Crystal record: Mg3Y3PtCu2 (P-62m)

The starting structure is a calculated one from the Open Quantum Materials Database.

r2SCAN: meta-GGA DFT (VASP), gave the structure
HSE06: hybrid DFT (VASP), at the r2SCAN geometry
PBEsol: plane-wave DFT (VASP), relaxed for itself
SevenNet-l3i5: machine-learned potential, relaxed for itself

Computing times, on virtual CPUs of a shared Intel Xeon server
Method | k-points | One run
r2SCAN (VASP) | 5×5×8 | not given
r2SCAN (GPAW) | 5×5×8 | 7.5 min on 8 CPUs
PBEsol (VASP) | 5×5×8 | not given
MS2 (VASP) | 5×5×8 | not given
OFR2 (VASP) | 5×5×8 | not given
HSE06 (VASP) | 6×6×8 | not given
SevenNet-l3i5 | n/a | under 1 s on 1 CPU
One run is the wall time to compute the 9-atom cell from scratch, at fixed geometry with those k-points, plus any analysis of its bands, orbitals and charges, which differs between methods. HSE06 (VASP) takes its exact exchange from every second k-point along each axis.

HSE06 tends to make a metal's bands too wide and its moments too large, so a GGA is often nearer to measurement. The density of states is a broadened average over interpolated bands, and can be 20% or more from the value at the Fermi level itself. The k-mesh alone can make changes of about 3% in the density of states, so its trend here is hardly resolved.

The crystal is hexagonal, P-62m (No. 189), with a = 7.349 Å, c = 4.122 Å. Its sites are Mg 3g (0, 0.2424, 1/2); Cu 2d (1/3, 2/3, 1/2); Y 3f (0, 0.5918, 0); Pt 1a (0, 0, 0).

Property | Method and value
Formation energy (eV/atom) | r2SCAN gives −0.470, PBEsol gives −0.419, SevenNet-l3i5 gives −0.474
Volume per atom (Å³) | r2SCAN gives 21.42, PBEsol gives 20.83, SevenNet-l3i5 gives 21.56
Bulk modulus (GPa) | SevenNet-l3i5 gives 67
Density of states at E_F (states/eV per atom) | r2SCAN gives 0.95, HSE06 gives 0.76, PBEsol gives 1.00

It has no band gap in r2SCAN. It has none in HSE06 either.

At 0 K, SevenNet-l3i5 finds no imaginary vibration in a supercell of 18 atoms.